Relaxed structures: TiCoSi

In TiCoSi, one Ti atom in 9 was replaced by Ag, Cd or In. All runs used one cell of 27 atoms, in which the atoms and the lattice relaxed.

Ag substituting for Ti in TiCoSi (P-62m), 1 in 9, relaxed in r2SCAN:
27
Lattice="-3.0082 -5.171 -3.7007 -3.0082 5.171 -3.7007 6.0089 0 -3.6944" pbc="T T T"
Co 0.729 -1.264 -9.235
Co -1.441 0 -9.244
Co 0.729 1.264 -9.235
Ti 1.693 -2.914 -7.403
Ti -1.3 -2.231 -7.412
Ag -3.502 0 -7.407
Si 0.04 0 -7.382
Ti -1.3 2.231 -7.412
Ti 1.693 2.914 -7.403
Ti 2.616 0 -7.346
Si -0.005 -3.463 -5.577
Si -0.005 3.463 -5.577
Si -2.995 -1.692 -5.531
Si 3.008 -1.742 -5.543
Co 0.74 -1.263 -5.535
Co -1.423 0 -5.516
Co 0.74 1.263 -5.535
Si -2.995 1.692 -5.531
Si 3.008 1.742 -5.543
Ti -1.319 -2.258 -3.689
Si -0.002 0 -3.706
Ti 2.598 0 -3.741
Si 5.97 0 -3.693
Ti -1.319 2.258 -3.689
Co 0.707 -1.275 -1.868
Co -1.469 0 -1.868
Co 0.707 1.275 -1.868

Ag substituting for Ti in TiCoSi (P-62m), 1 in 9, relaxed in PBEsol:
27
Lattice="-2.9997 -5.1558 -3.6766 -2.9997 5.1558 -3.6766 5.9929 0 -3.6712" pbc="T T T"
Co 0.731 -1.257 -9.177
Co -1.44 0 -9.181
Co 0.731 1.257 -9.177
Ti 1.691 -2.913 -7.355
Ti -1.294 -2.212 -7.367
Ag -3.487 0 -7.359
Ti -1.294 2.212 -7.367
Ti 1.691 2.913 -7.355
Si 0.045 0 -7.335
Ti 2.605 0 -7.292
Si -0.009 -3.453 -5.546
Si -2.985 -1.686 -5.489
Si 3 -1.74 -5.507
Co 0.737 -1.261 -5.499
Co -1.421 0 -5.491
Co 0.737 1.261 -5.499
Si -2.985 1.686 -5.489
Si 3 1.74 -5.507
Si -0.009 3.453 -5.546
Ti -1.308 -2.249 -3.66
Si -0.005 0 -3.683
Ti 2.58 0 -3.724
Si 5.959 0 -3.67
Ti -1.308 2.249 -3.66
Co 0.704 -1.271 -1.856
Co -1.465 0 -1.854
Co 0.704 1.271 -1.856

Ag substituting for Ti in TiCoSi (P-62m), 1 in 9, relaxed in HSE06:
27
Lattice="-2.996 -5.1562 -3.6863 -2.996 5.1562 -3.6863 5.9817 0 -3.6779" pbc="T T T"
Co 0.718 -1.262 -9.192
Co -1.431 0 -9.222
Co 0.718 1.262 -9.192
Ti 1.682 -2.903 -7.372
Ti -1.302 -2.242 -7.381
Ag -3.485 0 -7.377
Ti -1.302 2.242 -7.381
Ti 1.682 2.903 -7.372
Si 0.029 0 -7.347
Ti 2.604 0 -7.324
Si -0.002 -3.451 -5.553
Si -0.002 3.451 -5.553
Si -2.989 -1.69 -5.515
Si 2.996 -1.734 -5.521
Co 0.738 -1.256 -5.512
Co -1.414 0 -5.471
Co 0.738 1.256 -5.512
Si -2.989 1.69 -5.515
Si 2.996 1.734 -5.521
Ti -1.32 -2.251 -3.681
Si 0.011 0 -3.687
Ti 2.599 0 -3.721
Si 5.946 0 -3.679
Ti -1.32 2.251 -3.681
Co 0.702 -1.27 -1.857
Co -1.463 0 -1.867
Co 0.702 1.27 -1.857

Cd substituting for Ti in TiCoSi (P-62m), 1 in 9, relaxed in r2SCAN:
27
Lattice="-3.0037 -5.1963 -3.7137 -3.0037 5.1963 -3.7137 6.0012 0 -3.7085" pbc="T T T"
Co 0.725 -1.275 -9.281
Co -1.454 0 -9.278
Co 0.725 1.275 -9.281
Ti -1.31 -2.239 -7.451
Ti -1.31 2.239 -7.451
Ti 1.683 -2.911 -7.429
Cd -3.477 0 -7.428
Si 0.039 0 -7.42
Ti 2.623 0 -7.387
Ti 1.683 2.911 -7.429
Si -0.009 -3.443 -5.613
Si 3.001 -1.742 -5.564
Co 0.74 -1.257 -5.562
Co 0.74 1.257 -5.562
Si 3.001 1.742 -5.564
Si -0.009 3.443 -5.613
Si -2.975 -1.733 -5.527
Co -1.423 0 -5.527
Si -2.975 1.733 -5.527
Ti -1.296 -2.251 -3.683
Si 0.02 0 -3.715
Ti 2.619 0 -3.739
Si 5.901 0 -3.71
Ti -1.296 2.251 -3.683
Co 0.709 -1.272 -1.865
Co -1.467 0 -1.89
Co 0.709 1.272 -1.865

Cd substituting for Ti in TiCoSi (P-62m), 1 in 9, relaxed in PBEsol:
27
Lattice="-2.9961 -5.1812 -3.6894 -2.9961 5.1812 -3.6894 5.9853 0 -3.6837" pbc="T T T"
Co 0.724 -1.268 -9.222
Co -1.456 0 -9.207
Co 0.724 1.268 -9.222
Ti 1.68 -2.906 -7.381
Ti -1.304 -2.223 -7.409
Cd -3.472 0 -7.377
Si 0.038 0 -7.37
Ti -1.304 2.223 -7.409
Ti 1.68 2.906 -7.381
Ti 2.606 0 -7.336
Si -0.015 -3.433 -5.581
Si -0.015 3.433 -5.581
Si -2.963 -1.727 -5.486
Si 2.993 -1.738 -5.529
Co 0.736 -1.256 -5.526
Co -1.419 0 -5.491
Co 0.736 1.256 -5.526
Si -2.963 1.727 -5.486
Si 2.993 1.738 -5.529
Ti -1.285 -2.238 -3.654
Si 0.027 0 -3.689
Ti 2.608 0 -3.721
Si 5.879 0 -3.683
Ti -1.285 2.238 -3.654
Co -1.463 0 -1.882
Co 0.706 -1.268 -1.847
Co 0.706 1.268 -1.847

Cd substituting for Ti in TiCoSi (P-62m), 1 in 9, relaxed in HSE06:
27
Lattice="-2.9888 -5.1793 -3.6981 -2.9888 5.1793 -3.6981 5.9732 0 -3.6944" pbc="T T T"
Co -1.437 0 -9.251
Co 0.718 -1.273 -9.244
Co 0.718 1.273 -9.244
Ti 1.674 -2.899 -7.396
Ti -1.309 -2.244 -7.408
Cd -3.461 0 -7.398
Si 0.041 0 -7.391
Ti 2.617 0 -7.361
Ti -1.309 2.244 -7.408
Ti 1.674 2.899 -7.396
Si 0 -3.428 -5.584
Si 0 3.428 -5.584
Si -2.969 -1.731 -5.511
Si 2.989 -1.734 -5.539
Co 0.74 -1.25 -5.54
Co -1.414 0 -5.503
Co 0.74 1.25 -5.54
Si -2.969 1.731 -5.511
Si 2.989 1.734 -5.539
Ti -1.295 -2.241 -3.677
Si 0.026 0 -3.7
Ti 2.615 0 -3.718
Si 5.874 0 -3.7
Ti -1.295 2.241 -3.677
Co 0.707 -1.266 -1.855
Co -1.457 0 -1.889
Co 0.707 1.266 -1.855

In substituting for Ti in TiCoSi (P-62m), 1 in 9, relaxed in r2SCAN:
27
Lattice="-3.0008 -5.2079 -3.7168 -3.0008 5.2079 -3.7168 5.9951 0 -3.7115" pbc="T T T"
Co 0.729 -1.279 -9.304
Co -1.468 0 -9.261
Co 0.729 1.279 -9.304
Ti -1.316 -2.23 -7.465
Ti -1.316 2.23 -7.465
Ti 1.677 -2.908 -7.433
In -3.477 0 -7.43
Si 0.058 0 -7.435
Ti 2.639 0 -7.393
Ti 1.677 2.908 -7.433
Si -0.016 -3.434 -5.63
Si 2.997 -1.747 -5.567
Co 0.737 -1.258 -5.567
Co -1.429 0 -5.55
Co 0.737 1.258 -5.567
Si 2.997 1.747 -5.567
Si -0.016 3.434 -5.63
Si -2.963 -1.756 -5.519
Si -2.963 1.756 -5.519
Ti -1.28 -2.245 -3.678
Si 0.023 0 -3.715
Ti 2.621 0 -3.745
Si 5.851 0 -3.709
Ti -1.28 2.245 -3.678
Co 0.714 -1.27 -1.856
Co -1.468 0 -1.895
Co 0.714 1.27 -1.856

In substituting for Ti in TiCoSi (P-62m), 1 in 9, relaxed in PBEsol:
27
Lattice="-2.9931 -5.1955 -3.6926 -2.9931 5.1955 -3.6926 5.9786 0 -3.6863" pbc="T T T"
Co 0.727 -1.274 -9.248
Co -1.473 0 -9.187
Co 0.727 1.274 -9.248
Ti 1.673 -2.901 -7.385
Ti -1.309 -2.215 -7.426
In -3.477 0 -7.379
Si 0.059 0 -7.386
Ti -1.309 2.215 -7.426
Ti 1.673 2.901 -7.385
Ti 2.622 0 -7.344
Si -0.023 -3.423 -5.599
Si -0.023 3.423 -5.599
Si -2.948 -1.753 -5.477
Si 2.989 -1.743 -5.533
Co 0.735 -1.256 -5.529
Co -1.425 0 -5.515
Co 0.735 1.256 -5.529
Si 2.989 1.743 -5.533
Si -2.948 1.753 -5.477
Si 0.031 0 -3.689
Ti 2.611 0 -3.723
Si 5.817 0 -3.68
Ti -1.267 -2.23 -3.647
Ti -1.267 2.23 -3.647
Co -1.464 0 -1.889
Co 0.709 -1.265 -1.835
Co 0.709 1.265 -1.835

In substituting for Ti in TiCoSi (P-62m), 1 in 9, relaxed in HSE06:
27
Lattice="-2.9845 -5.1893 -3.7007 -2.9845 5.1893 -3.7007 5.9666 0 -3.6986" pbc="T T T"
Co 0.723 -1.274 -9.266
Co 0.723 1.274 -9.266
Co -1.449 0 -9.229
Ti 1.67 -2.9 -7.4
Ti -1.315 -2.233 -7.425
In -3.461 0 -7.401
Si 0.059 0 -7.404
Ti 2.63 0 -7.367
Ti -1.315 2.233 -7.425
Ti 1.67 2.9 -7.4
Si -0.007 -3.419 -5.604
Si -0.007 3.419 -5.604
Si -2.958 -1.754 -5.502
Si 2.987 -1.738 -5.545
Co 0.737 -1.25 -5.541
Co -1.42 0 -5.531
Co 0.737 1.25 -5.541
Si 2.987 1.738 -5.545
Si -2.958 1.754 -5.502
Ti -1.272 -2.23 -3.677
Si 0.029 0 -3.698
Ti 2.613 0 -3.73
Si 5.828 0 -3.696
Ti -1.272 2.23 -3.677
Co -1.454 0 -1.886
Co 0.714 -1.264 -1.845
Co 0.714 1.264 -1.845
